Crystal record: Lu4SiGeS2 (Cmmm)

This crystal was derived from Y4SiGeTe2 (P2/m) by rearranging the Ge and Te atoms into a pattern of space group Cmmm, then replacing Te by S, then replacing Y by Lu.

Structure relaxed by r2SCAN in the program VASP. Relaxed separately: PBEsol (GPAW) and the machine-learned potential PET-MAD-S 1.6.

Computing times, on virtual CPUs of a shared Intel Xeon server
Method | k-points | One run
r2SCAN (VASP) | 6×6×9 | not given
r2SCAN (GPAW) | 6×6×9 | 13 min on 8 CPUs
PBEsol (GPAW) | 6×6×9 | 4.8 min on 8 CPUs
OFR2 (VASP) | 6×6×9 | not given
PET-MAD-S 1.6 | n/a | under 1 s on 1 CPU
One run is the wall time to compute the 8-atom cell from scratch, at fixed geometry with those k-points, plus any analysis of its bands, orbitals and charges, which differs between methods.

The formation energy's elemental references include the S8 molecule. The density of states is a broadened average over interpolated bands, and can be 20% or more from the value at the Fermi level itself.

Method | Formation energy (eV/atom) | Volume per atom (Å³) | Bulk modulus (GPa) | Density of states at E_F (states/eV per atom)
r2SCAN | −1.555 | 21.49 | n/a | 0.16
PBEsol | −1.414 | 20.67 | n/a | 0.19
PET-MAD-S 1.6 | −1.561 | 21.30 | 87 | n/a

It has no band gap in r2SCAN.

At 0 K, PET-MAD-S 1.6 finds no imaginary vibration in a supercell of 64 atoms.

data_Lu4SiGeS2
_symmetry_space_group_name_H-M 'Cmmm'
_symmetry_Int_Tables_number 65
_cell_length_a 7.863
_cell_length_b 11.107
_cell_length_c 3.937
_cell_angle_alpha 90
_cell_angle_beta 90
_cell_angle_gamma 90
loop_
_atom_site_label
_atom_site_fract_x
_atom_site_fract_y
_atom_site_fract_z
Si1 0 0.5 0.5
S1 0.25 0.25 0
Lu1 0.2514 0 0
Lu2 0 0.2507 0.5
Ge1 0 0 0.5